Computed properties of MnRuAs2P2 (P2)

This crystal was modelled from MnRuAs4 (P2/m) by making a 2 + 2 superlattice of As and P (010) planes (on the ordered crystal's own axes).

The geometry is from r2SCAN (VASP, 500 eV cutoff) under symmetry constraints. Values from PBEsol (VASP) and the machine-learned potential PET-OMat-S follow a separate relaxation.

Computing times, on virtual CPUs of a shared Intel Xeon server
Method | k-points | One run
r2SCAN (VASP) | 6×5×5 | not given
PBEsol (VASP) | 6×5×5 | not given
PET-OMat-S | n/a | under 1 s on 1 CPU
PBEsol+DMFT (w2dynamics) | 8×6×6 | 15 min on 16 CPUs
One run is the wall time to compute the 12-atom cell from scratch, at fixed geometry with those k-points, plus any analysis of its bands, orbitals and charges, which differs between methods. DMFT's k-points and times are for primitive cells, which can have fewer atoms, and one run covers its bands and all the iterations of its loop.

r2SCAN tends to overstate a metal's moments. The formation energy's elemental references include antiferromagnetic fcc Mn and orthorhombic P. The spins were started parallel, and another order may lie lower.

{"space_group": "P2 (No. 3)", "abc_angstrom": [5.186, 6.046, 6.035], "angles": [90, 90.57, 90], "sites": [["Mn", "1a", 0, 0.0171, 0], ["Mn", "1a", 0, 0.4834, 0], ["P", "2e", 0.1671, 0.0014, 0.62], ["As", "2e", 0.173, 0.4986, 0.6348], ["P", "2e", 0.3331, 0.248, 0.1238], ["As", "2e", 0.3174, 0.7518, 0.1273], ["Ru", "1d", 0.5, 0.2377, 0.5], ["Ru", "1d", 0.5, 0.7621, 0.5]]}

Formation energy (eV/atom): r2SCAN gives −0.403, PBEsol gives −0.440, PET-OMat-S gives −0.370
Spin moment per atom (μB): r2SCAN gives 0.35, PBEsol gives 0.17
Volume per atom (Å³): r2SCAN gives 15.77, PBEsol gives 14.83, PET-OMat-S gives 15.24
Bulk modulus (GPa): PET-OMat-S gives 155

It has no band gap in r2SCAN, and the states at the Fermi level are mainly Mn d and Ru d. Dynamical mean-field theory (PBEsol+DMFT in w2dynamics; U = 6 eV and J = 0.76 eV on Mn d; U = 4.7 eV and J = 0.62 eV on Ru d; a static U of 2 eV on As p and 2 eV on P p) describes the paramagnet at 600 K. Such results depend on U and J, and some true Mott insulators stay metals. The paramagnet is a bad metal, in which d electrons of Mn scatter too strongly to form quasiparticles, so it has no mass enhancement. It has unscreened d moments of up to 2.2 μB.

At 0 K, PET-OMat-S finds no imaginary vibration in a supercell of 24 atoms.